Computed properties of Sr3ZnIn2 (Cmmm)

The starting structure is a calculated one from the Alexandria database (agm005676818).

Method
We optimised the atoms and lattice with plane-wave r2SCAN, keeping the symmetry. For comparison we relaxed it with the hybrid HSE06.

Computing times, on virtual CPUs of a shared AMD EPYC server
Method | k-points | One run
r2SCAN | 8×8×10 | 2.1 min on 1 CPU
r2SCAN+SOC | 8×8×10 | 2.8 min on 2 CPUs
HSE06 | 7×7×8 | 51 s on 8 CPUs
One run is the wall time to compute the 6-atom cell from scratch, at fixed geometry with those k-points, plus any analysis of its bands, orbitals and charges, which differs between methods.

The plasma energy is the unscreened one, from the bands' slopes on the Fermi surface, which was sampled on a fine grid of its own, and not on the k-mesh. It is not the plasmon's energy, which is shifted by transitions between bands. Among metals that have been measured, Drude fits to optical data mostly come within 10% of such values for simple and noble metals. They are up to about 40% lower for transition metals and their compounds, and lower still for strongly correlated ones. The mean over directions is a root mean square. The product ρλ of resistivity and mean free path follows from the Fermi surface alone, which was sampled on a fine grid of its own, and not on the k-mesh. It assumes one mean free path λ for all electrons, and gives neither ρ nor λ by itself. The smaller it is, the less resistivity a thin film's or wire's surfaces add. As a guide to real films it is rough: among metals that have been measured, fits to resistivity against thickness match it for some, and are larger for most, at times tenfold. The mean over directions is a harmonic one. HSE06 tends to make a metal's bands too wide and its moments too large, so a GGA is often nearer to measurement.

Structure
The crystal is orthorhombic, Cmmm (No. 65), with a = 5.687 Å, b = 17.048 Å, c = 3.978 Å. Its sites are Zn 2c (0, 1/2, 1/2); Sr 2a (0, 0, 0), 4i (0, 0.3398, 0); In 4j (0, 0.1714, 1/2).

Stability
At 0 K, PBEsol in a DFT program finds an imaginary vibration in a supercell of 72 atoms, which may only come from too few k-points, though HSE06 finds no imaginary vibration at the zone centre.

Properties
Property | r2SCAN | HSE06
Formation energy (eV/atom) | −0.416 | −0.349
Volume per atom (Å³) | 32.14 | 32.81
Drude plasma energy (mean over directions), in eV | 4.93 | n/a
Resistivity times mean free path, ρλ (mean over directions), in 10⁻¹⁶ Ω m² | 15.3 | n/a

It has no band gap in r2SCAN. It has none in HSE06 either.